Relaxed structures: Fe5Co2

Films of Fe5Co2 were cut with (0001) or (10-11) faces. Each has the bulk's composition, and bare surfaces. Indices refer to the conventional cell of the ordered crystal (R-3m). On the cubic axes of the simpler crystal in which Fe and Co aren't told apart, (0001) is of the type {111} and (10-11) is of the type {433}. The in-plane lattice was held at the bulk's, and all atoms relaxed.

The (0001) surface of Fe5Co2 (R-3m), 11.3 Å film, spin-polarized, relaxed in PBEsol (VASP):
14
Lattice="3.9654 0 0 -1.9827 3.4342 0 0 0 23.5364" pbc="T T F"
Fe 1.983 1.145 6.645
Fe 0 2.289 7.43
Co 0 0 8.037
Fe 1.983 1.145 8.949
Co 0 2.289 9.753
Fe 0 0 10.531
Fe 1.983 1.145 11.363
Fe 0 2.289 12.174
Fe 0 0 13.005
Co 1.983 1.145 13.784
Fe 0 2.289 14.588
Co 0 0 15.499
Fe 1.983 1.145 16.107
Fe 0 2.289 16.891

The (10-11) surface of Fe5Co2 (R-3m), 10.1 Å film, spin-polarized, relaxed in PBEsol (VASP):
21
Lattice="3.9654 0 0 -1.9827 5.7778 0 0 0 22.6165" pbc="T T F"
Fe 1.983 3.768 6.641
Co 0 0.376 7.132
Fe 0 2.735 7.52
Fe 0 5.089 7.905
Fe 1.983 1.707 8.329
Co 1.983 4.072 8.916
Fe 0 0.668 9.393
Fe 0 3.06 9.87
Co 0 5.428 10.334
Fe 1.983 2.019 10.81
Fe 1.983 4.417 11.308
Fe 0 1.037 11.806
Co 0 3.405 12.282
Fe 0 5.773 12.746
Fe 1.983 2.388 13.223
Co 1.983 4.762 13.701
Fe 0 1.349 14.288
Fe 0 3.744 14.711
Fe 1.983 0.321 15.096
Co 1.983 2.679 15.485
Fe 1.983 5.066 15.975
